Tetragonal NiAgIn4 from first principles

The starting structure is a calculated one from the Alexandria database (agm005806442).

Our DFT code relaxed the cell in r2SCAN, with our DFT code's soft PAW datasets, plane waves to 500 eV, Gaussian smearing of 0.1 eV. A copy was also relaxed with PBEsol (our DFT code).

Computing times, on virtual CPUs of a shared AMD EPYC server
Method | k-points | One run
r2SCAN (our DFT code) | 9×9×6 | 63 s on 1 CPU
PBEsol (our DFT code) | 9×9×6 | 41 s on 1 CPU
rMS-RPBEl (VASP) | 9×9×6 | not given
LAK (VASP) | 9×9×6 | not given
HSE06 (our DFT code) | 7×7×5 | 80 s on 4 CPUs
One run is the wall time to compute the 6-atom cell from scratch, at fixed geometry with those k-points, plus any analysis of its bands, orbitals and charges, which differs between methods.

The properties listed below are for a state with no moment on Ni. The plasma energy is the unscreened one, from the bands' slopes on the Fermi surface, which was sampled on a fine grid of its own, and not on the k-mesh. It is not the plasmon's energy, which is shifted by transitions between bands. Among metals that have been measured, Drude fits to optical data mostly come within 10% of such values for simple and noble metals. They are up to about 40% lower for transition metals and their compounds, and lower still for strongly correlated ones. The mean over directions is a root mean square. The resistivity is only the part that phonons cause in a perfect, ordered crystal, by the Boltzmann equation with harmonic phonons and no thermal expansion. In tests, half of 74 compounds measured 1.1 to 2 times r2SCAN's value, or 1.2 to 2.1 times PBEsol's, in part from their defects. A quarter measured more, carbides often several times as much, and a few about a third less than was computed. The mean over directions is the inverse of the mean conductivity, and is near a polycrystal's value.

The crystal is tetragonal (P4/mmm). Its primitive cell in POSCAR format:
NiAgIn4
1.0
4.4427 0 0
0 4.4427 0
0 0 6.5589
Ni Ag In
1 1 4
Direct
0 0 0
0.5 0.5 0.5
0 0.5 0.2288
0 0.5 0.7712
0.5 0 0.2288
0.5 0 0.7712

Formation energy (eV/atom): r2SCAN gives −0.123, PBEsol gives −0.092
Volume per atom (Å³): r2SCAN gives 21.58, PBEsol gives 21.14
Resistivity from phonons at 300 K (mean over directions), in μΩ cm: r2SCAN gives 7.66, PBEsol gives 7.09
Drude plasma energy (mean over directions), in eV: r2SCAN gives 6.97, PBEsol gives 6.94

It has no band gap in r2SCAN. It has none in HSE06 either. LAK in the program VASP disagrees on the volume per atom, giving 23.55 Å³.

At 0 K, r2SCAN finds no imaginary vibration in a supercell of 108 atoms.